Relaxed structures: GaSe

In GaSe, one Ga atom in 16 (site 1 of 2) was replaced by Ge or Cd. All runs used one cell of 32 atoms, in which the atoms and the lattice relaxed.

Ge substituting for Ga (site 1 of 2) in GaSe (P-6m2), 1 in 16, relaxed in PBE+D3(BJ) (GPAW):
{"group": "P3m1", "cell": {"a": 7.588, "c": 15.903}, "sites": [["Ga", "1a", 0, 0, 0.9213], ["Ga", "1b", "1/3", "2/3", 0.4227], ["Ga", "1b", "1/3", "2/3", 0.5772], ["Ga", "3d", 0.0009, 0.5004, 0.0754], ["Ga", "3d", 0.3323, 0.1662, 0.4233], ["Ga", "3d", 0.3325, 0.1663, 0.5774], ["Ga", "3d", 0.5006, 0.0012, 0.9212], ["Ge", "1a", 0, 0, 0.0847], ["Se", "1b", "1/3", "2/3", 0.1504], ["Se", "1b", "1/3", "2/3", 0.8484], ["Se", "1c", "2/3", "1/3", 0.35], ["Se", "1c", "2/3", "1/3", 0.6509], ["Se", "3d", 0.1666, 0.3331, 0.3486], ["Se", "3d", 0.1668, 0.3337, 0.6516], ["Se", "3d", 0.3353, 0.1677, 0.8468], ["Se", "3d", 0.3474, 0.1737, 0.1537]]}

Cd substituting for Ga (site 1 of 2) in GaSe (P-6m2), 1 in 16, spin-polarized, relaxed in PBE+D3(BJ) (GPAW):
{"group": "P3m1", "cell": {"a": 7.628, "c": 15.647}, "sites": [["Cd", "1a", 0, 0, 0.0752], ["Ga", "1a", 0, 0, 0.913], ["Ga", "1b", "1/3", "2/3", 0.421], ["Ga", "1b", "1/3", "2/3", 0.578], ["Ga", "3d", 0.3326, 0.1663, 0.5781], ["Ga", "3d", 0.3329, 0.1664, 0.4213], ["Ga", "3d", 0.5021, 0.0041, 0.9234], ["Ga", "3d", 0.5048, 0.0096, 0.0814], ["Se", "1b", "1/3", "2/3", 0.1478], ["Se", "1b", "1/3", "2/3", 0.8517], ["Se", "1c", "2/3", "1/3", 0.3478], ["Se", "1c", "2/3", "1/3", 0.6519], ["Se", "3d", 0.1667, 0.3334, 0.3467], ["Se", "3d", 0.1668, 0.3336, 0.6528], ["Se", "3d", 0.3394, 0.1697, 0.844], ["Se", "3d", 0.3436, 0.1718, 0.1568]]}
